Computed properties of Mg4LaGa3 (P4/mmm)

The starting structure is a calculated one from the Alexandria database (agm006093693).

r2SCAN: meta-GGA DFT (our DFT code), gave the structure
HSE06: hybrid DFT (our DFT code), relaxed for itself
PBEsol: plane-wave DFT (our DFT code), relaxed for itself
PET-OMat-S: machine-learned potential, relaxed for itself

Computing times, on virtual CPUs of a shared AMD EPYC server
Method | k-points | One run
r2SCAN (our DFT code) | 8×8×4 | 39 s on 1 CPU
r2SCAN (VASP) | 8×8×4 | not given
PBEsol (our DFT code) | 8×8×4 | 39 s on 1 CPU
r2SCAN+SOC (our DFT code) | 8×8×4 | 41 s on 2 CPUs
MS1 (VASP) | 8×8×4 | not given
HISS (our DFT code) | 7×7×3 | 42 s on 4 CPUs
HSE06 (our DFT code) | 7×7×3 | 31 s on 4 CPUs
PET-OMat-S | n/a | under 1 s on 1 CPU
One run is the wall time to compute the 8-atom cell from scratch, at fixed geometry with those k-points, plus any analysis of its bands, orbitals and charges, which differs between methods.

HSE06 tends to make a metal's bands too wide and its moments too large, so a GGA is often nearer to measurement. The density of states is a broadened average over interpolated bands, and can be 20% or more from the value at the Fermi level itself.

The crystal is tetragonal (P4/mmm). Its primitive cell in JSON:
{"lattice_angstrom": [[4.5042, 0.0, 0.0], [0.0, 4.5042, 0.0], [0.0, 0.0, 8.889]], "species": ["Mg", "Mg", "Mg", "Mg", "Ga", "Ga", "Ga", "La"], "fractional": [[0.0, 0.5, 0.3224], [0.0, 0.5, 0.6776], [0.5, 0.0, 0.3224], [0.5, 0.0, 0.6776], [0.0, 0.0, 0.5], [0.5, 0.5, 0.1355], [0.5, 0.5, 0.8645], [0.0, 0.0, 0.0]]}

Property | r2SCAN | HSE06 | PBEsol | PET-OMat-S
Formation energy (eV/atom) | −0.390 | −0.372 | −0.331 | −0.324
Volume per atom (Å³) | 22.54 | 22.77 | 22.13 | 22.86
Bulk modulus (GPa) | 54 | 52 | 53 | 50
Density of states at E_F (states/eV per atom) | 0.35 | 0.31 | 0.37 | n/a
Shear modulus (GPa) | 39 | 37 | 36 | 33
Debye temperature from elasticity (K) | 361 | 350 | 344 | 330
Highest phonon at Γ (cm⁻¹) | n/a | 272 | 276 | 261

It has no band gap in r2SCAN, and the states at the Fermi level are mainly Ga p and La d. It has none in HISS or HSE06 either.

At 0 K, PBEsol finds no imaginary vibration at the zone centre.